Relaxed structures: NiCuAl2

Biaxial strain was applied to NiCuAl2 in the (001) plane. Positive strain is tensile. The atoms and the rest of the lattice relaxed, so that the only stress is the imposed one.

NiCuAl2 (P4/mmm), relaxed in optB88-vdW (VASP):
{"group": "P4/mmm", "cell": {"a": 2.93, "c": 5.88}, "sites": [["Al", "2g", 0, 0, 0.2619], ["Cu", "1c", 0.5, 0.5, 0], ["Ni", "1d", 0.5, 0.5, 0.5]]}

NiCuAl2 (P4/mmm), relaxed in TM (VASP):
{"group": "P4/mmm", "cell": {"a": 2.898, "c": 5.794}, "sites": [["Al", "2g", 0, 0, 0.2605], ["Cu", "1c", 0.5, 0.5, 0], ["Ni", "1d", 0.5, 0.5, 0.5]]}

NiCuAl2 (P4/mmm), relaxed in HSE06 (VASP):
{"group": "P4/mmm", "cell": {"a": 2.934, "c": 5.775}, "sites": [["Al", "2g", 0, 0, 0.2632], ["Cu", "1c", 0.5, 0.5, 0], ["Ni", "1d", 0.5, 0.5, 0.5]]}

NiCuAl2 (P4/mmm), relaxed in LDA (SIESTA):
{"group": "P4/mmm", "cell": {"a": 2.871, "c": 5.773}, "sites": [["Al", "2g", 0, 0, 0.2608], ["Cu", "1c", 0.5, 0.5, 0], ["Ni", "1d", 0.5, 0.5, 0.5]]}

NiCuAl2 (P4/mmm), -1% biaxial strain in the (001) plane, relaxed in r2SCAN (VASP):
{"group": "P4/mmm", "cell": {"a": 2.873, "c": 5.901}, "sites": [["Al", "2g", 0, 0, 0.2611], ["Cu", "1c", 0.5, 0.5, 0], ["Ni", "1d", 0.5, 0.5, 0.5]]}

NiCuAl2 (P4/mmm), -1% biaxial strain in the (001) plane, relaxed in PBEsol (Quantum ESPRESSO) (doubtful):
{"group": "P4/mmm", "cell": {"a": 2.871, "c": 5.901}, "sites": [["Al", "2g", 0, 0, 0.2608], ["Cu", "1c", 0.5, 0.5, 0], ["Ni", "1d", 0.5, 0.5, 0.5]]}

NiCuAl2 (P4/mmm), -1% biaxial strain in the (001) plane, relaxed in optB88-vdW (VASP):
{"group": "P4/mmm", "cell": {"a": 2.901, "c": 5.963}, "sites": [["Al", "2g", 0, 0, 0.262], ["Cu", "1c", 0.5, 0.5, 0], ["Ni", "1d", 0.5, 0.5, 0.5]]}

NiCuAl2 (P4/mmm), -1% biaxial strain in the (001) plane, relaxed in TM (VASP):
{"group": "P4/mmm", "cell": {"a": 2.868, "c": 5.88}, "sites": [["Al", "2g", 0, 0, 0.2605], ["Cu", "1c", 0.5, 0.5, 0], ["Ni", "1d", 0.5, 0.5, 0.5]]}

NiCuAl2 (P4/mmm), -1% biaxial strain in the (001) plane, relaxed in HSE06 (VASP):
{"group": "P4/mmm", "cell": {"a": 2.905, "c": 5.854}, "sites": [["Al", "2g", 0, 0, 0.2634], ["Cu", "1c", 0.5, 0.5, 0], ["Ni", "1d", 0.5, 0.5, 0.5]]}

NiCuAl2 (P4/mmm), -1% biaxial strain in the (001) plane, relaxed in LDA (SIESTA):
{"group": "P4/mmm", "cell": {"a": 2.842, "c": 5.853}, "sites": [["Al", "2g", 0, 0, 0.2609], ["Cu", "1c", 0.5, 0.5, 0], ["Ni", "1d", 0.5, 0.5, 0.5]]}

NiCuAl2 (P4/mmm), +1% biaxial strain in the (001) plane, relaxed in r2SCAN (VASP):
{"group": "P4/mmm", "cell": {"a": 2.931, "c": 5.751}, "sites": [["Al", "2g", 0, 0, 0.261], ["Cu", "1c", 0.5, 0.5, 0], ["Ni", "1d", 0.5, 0.5, 0.5]]}

NiCuAl2 (P4/mmm), +1% biaxial strain in the (001) plane, relaxed in PBEsol (Quantum ESPRESSO) (doubtful):
{"group": "P4/mmm", "cell": {"a": 2.929, "c": 5.742}, "sites": [["Al", "2g", 0, 0, 0.2607], ["Cu", "1c", 0.5, 0.5, 0], ["Ni", "1d", 0.5, 0.5, 0.5]]}

NiCuAl2 (P4/mmm), +1% biaxial strain in the (001) plane, relaxed in optB88-vdW (VASP):
{"group": "P4/mmm", "cell": {"a": 2.96, "c": 5.808}, "sites": [["Al", "2g", 0, 0, 0.2618], ["Cu", "1c", 0.5, 0.5, 0], ["Ni", "1d", 0.5, 0.5, 0.5]]}

NiCuAl2 (P4/mmm), +1% biaxial strain in the (001) plane, relaxed in TM (VASP):
{"group": "P4/mmm", "cell": {"a": 2.926, "c": 5.726}, "sites": [["Al", "2g", 0, 0, 0.2603], ["Cu", "1c", 0.5, 0.5, 0], ["Ni", "1d", 0.5, 0.5, 0.5]]}

NiCuAl2 (P4/mmm), +1% biaxial strain in the (001) plane, relaxed in HSE06 (VASP):
{"group": "P4/mmm", "cell": {"a": 2.964, "c": 5.726}, "sites": [["Al", "2g", 0, 0, 0.263], ["Cu", "1c", 0.5, 0.5, 0], ["Ni", "1d", 0.5, 0.5, 0.5]]}

NiCuAl2 (P4/mmm), +1% biaxial strain in the (001) plane, relaxed in LDA (SIESTA):
{"group": "P4/mmm", "cell": {"a": 2.9, "c": 5.694}, "sites": [["Al", "2g", 0, 0, 0.2607], ["Cu", "1c", 0.5, 0.5, 0], ["Ni", "1d", 0.5, 0.5, 0.5]]}

NiCuAl2 (P4/mmm), +2% biaxial strain in the (001) plane, relaxed in r2SCAN (VASP):
{"group": "P4/mmm", "cell": {"a": 2.96, "c": 5.694}, "sites": [["Al", "2g", 0, 0, 0.2608], ["Cu", "1c", 0.5, 0.5, 0], ["Ni", "1d", 0.5, 0.5, 0.5]]}

NiCuAl2 (P4/mmm), +2% biaxial strain in the (001) plane, relaxed in PBEsol (Quantum ESPRESSO) (doubtful):
{"group": "P4/mmm", "cell": {"a": 2.958, "c": 5.686}, "sites": [["Al", "2g", 0, 0, 0.2605], ["Cu", "1c", 0.5, 0.5, 0], ["Ni", "1d", 0.5, 0.5, 0.5]]}

NiCuAl2 (P4/mmm), +2% biaxial strain in the (001) plane, relaxed in optB88-vdW (VASP):
{"group": "P4/mmm", "cell": {"a": 2.989, "c": 5.741}, "sites": [["Al", "2g", 0, 0, 0.2615], ["Cu", "1c", 0.5, 0.5, 0], ["Ni", "1d", 0.5, 0.5, 0.5]]}

NiCuAl2 (P4/mmm), +2% biaxial strain in the (001) plane, relaxed in HSE06 (VASP):
{"group": "P4/mmm", "cell": {"a": 2.993, "c": 5.68}, "sites": [["Al", "2g", 0, 0, 0.2627], ["Cu", "1c", 0.5, 0.5, 0], ["Ni", "1d", 0.5, 0.5, 0.5]]}

NiCuAl2 (P4/mmm), +2% biaxial strain in the (001) plane, relaxed in LDA (SIESTA):
{"group": "P4/mmm", "cell": {"a": 2.928, "c": 5.636}, "sites": [["Al", "2g", 0, 0, 0.2604], ["Cu", "1c", 0.5, 0.5, 0], ["Ni", "1d", 0.5, 0.5, 0.5]]}

NiCuAl2 (P4/mmm), +2% biaxial strain in the (001) plane, other dimensions held, relaxed in r2SCAN (VASP):
{"group": "P4/mmm", "cell": {"a": 2.96, "c": 5.823}, "sites": [["Al", "2g", 0, 0, 0.2618], ["Cu", "1c", 0.5, 0.5, 0], ["Ni", "1d", 0.5, 0.5, 0.5]]}

NiCuAl2 (P4/mmm), +2% biaxial strain in the (001) plane, other dimensions held, relaxed in PBEsol (Quantum ESPRESSO) (doubtful):
{"group": "P4/mmm", "cell": {"a": 2.958, "c": 5.819}, "sites": [["Al", "2g", 0, 0, 0.2615], ["Cu", "1c", 0.5, 0.5, 0], ["Ni", "1d", 0.5, 0.5, 0.5]]}

NiCuAl2 (P4/mmm), +2% biaxial strain in the (001) plane, other dimensions held, relaxed in optB88-vdW (VASP):
{"group": "P4/mmm", "cell": {"a": 2.989, "c": 5.881}, "sites": [["Al", "2g", 0, 0, 0.2627], ["Cu", "1c", 0.5, 0.5, 0], ["Ni", "1d", 0.5, 0.5, 0.5]]}

NiCuAl2 (P4/mmm), +2% biaxial strain in the (001) plane, other dimensions held, relaxed in TM (VASP):
{"group": "P4/mmm", "cell": {"a": 2.955, "c": 5.798}, "sites": [["Al", "2g", 0, 0, 0.2611], ["Cu", "1c", 0.5, 0.5, 0], ["Ni", "1d", 0.5, 0.5, 0.5]]}

NiCuAl2 (P4/mmm), +2% biaxial strain in the (001) plane, other dimensions held, relaxed in HSE06 (VASP):
{"group": "P4/mmm", "cell": {"a": 2.993, "c": 5.775}, "sites": [["Al", "2g", 0, 0, 0.2638], ["Cu", "1c", 0.5, 0.5, 0], ["Ni", "1d", 0.5, 0.5, 0.5]]}

NiCuAl2 (P4/mmm), +2% biaxial strain in the (001) plane, other dimensions held, relaxed in LDA (SIESTA):
{"group": "P4/mmm", "cell": {"a": 2.928, "c": 5.773}, "sites": [["Al", "2g", 0, 0, 0.2614], ["Cu", "1c", 0.5, 0.5, 0], ["Ni", "1d", 0.5, 0.5, 0.5]]}
